Relaxed structures: TaGa3

Biaxial strain was applied to TaGa3 in the (001) plane. Positive strain is tensile. The atoms and the rest of the lattice relaxed, so that the only stress is the imposed one.

TaGa3 (I4/mmm), -1.2% biaxial strain in the (001) plane, relaxed in PBEsol (our DFT code):
{"group": "I4/mmm", "cell": {"a": 3.731, "c": 8.684}, "sites": [["Ga", "2b", 0, 0, 0.5], ["Ga", "4d", 0, 0.5, 0.25], ["Ta", "2a", 0, 0, 0]]}

TaGa3 (I4/mmm), -1.2% biaxial strain in the (001) plane, relaxed in r2SCAN (our DFT code):
{"group": "I4/mmm", "cell": {"a": 3.744, "c": 8.716}, "sites": [["Ga", "2b", 0, 0, 0.5], ["Ga", "4d", 0, 0.5, 0.25], ["Ta", "2a", 0, 0, 0]]}

TaGa3 (I4/mmm), -1.2% biaxial strain in the (001) plane, relaxed in PBE (SIESTA):
{"group": "I4/mmm", "cell": {"a": 3.797, "c": 8.838}, "sites": [["Ga", "2b", 0, 0, 0.5], ["Ga", "4d", 0, 0.5, 0.25], ["Ta", "2a", 0, 0, 0]]}

TaGa3 (I4/mmm), +1.2% biaxial strain in the (001) plane, relaxed in PBEsol (our DFT code):
{"group": "I4/mmm", "cell": {"a": 3.822, "c": 8.582}, "sites": [["Ga", "2b", 0, 0, 0.5], ["Ga", "4d", 0, 0.5, 0.25], ["Ta", "2a", 0, 0, 0]]}

TaGa3 (I4/mmm), +1.2% biaxial strain in the (001) plane, relaxed in r2SCAN (our DFT code):
{"group": "I4/mmm", "cell": {"a": 3.835, "c": 8.618}, "sites": [["Ga", "2b", 0, 0, 0.5], ["Ga", "4d", 0, 0.5, 0.25], ["Ta", "2a", 0, 0, 0]]}

TaGa3 (I4/mmm), +1.2% biaxial strain in the (001) plane, relaxed in PBE (SIESTA):
{"group": "I4/mmm", "cell": {"a": 3.889, "c": 8.737}, "sites": [["Ga", "2b", 0, 0, 0.5], ["Ga", "4d", 0, 0.5, 0.25], ["Ta", "2a", 0, 0, 0]]}

TaGa3 (I4/mmm), +2.4% biaxial strain in the (001) plane, relaxed in PBEsol (our DFT code):
{"group": "I4/mmm", "cell": {"a": 3.867, "c": 8.529}, "sites": [["Ga", "2b", 0, 0, 0.5], ["Ga", "4d", 0, 0.5, 0.25], ["Ta", "2a", 0, 0, 0]]}

TaGa3 (I4/mmm), +2.4% biaxial strain in the (001) plane, relaxed in r2SCAN (our DFT code):
{"group": "I4/mmm", "cell": {"a": 3.88, "c": 8.567}, "sites": [["Ga", "2b", 0, 0, 0.5], ["Ga", "4d", 0, 0.5, 0.25], ["Ta", "2a", 0, 0, 0]]}

TaGa3 (I4/mmm), +2.4% biaxial strain in the (001) plane, relaxed in PBE (SIESTA):
{"group": "I4/mmm", "cell": {"a": 3.936, "c": 8.683}, "sites": [["Ga", "2b", 0, 0, 0.5], ["Ga", "4d", 0, 0.5, 0.25], ["Ta", "2a", 0, 0, 0]]}

TaGa3 (I4/mmm), +2.4% biaxial strain in the (001) plane, other dimensions held, relaxed in PBEsol (our DFT code):
{"group": "I4/mmm", "cell": {"a": 3.867, "c": 8.634}, "sites": [["Ga", "2b", 0, 0, 0.5], ["Ga", "4d", 0, 0.5, 0.25], ["Ta", "2a", 0, 0, 0]]}

TaGa3 (I4/mmm), +2.4% biaxial strain in the (001) plane, other dimensions held, relaxed in r2SCAN (our DFT code):
{"group": "I4/mmm", "cell": {"a": 3.88, "c": 8.667}, "sites": [["Ga", "2b", 0, 0, 0.5], ["Ga", "4d", 0, 0.5, 0.25], ["Ta", "2a", 0, 0, 0]]}

TaGa3 (I4/mmm), +2.4% biaxial strain in the (001) plane, other dimensions held, relaxed in PBE (SIESTA):
{"group": "I4/mmm", "cell": {"a": 3.936, "c": 8.791}, "sites": [["Ga", "2b", 0, 0, 0.5], ["Ga", "4d", 0, 0.5, 0.25], ["Ta", "2a", 0, 0, 0]]}
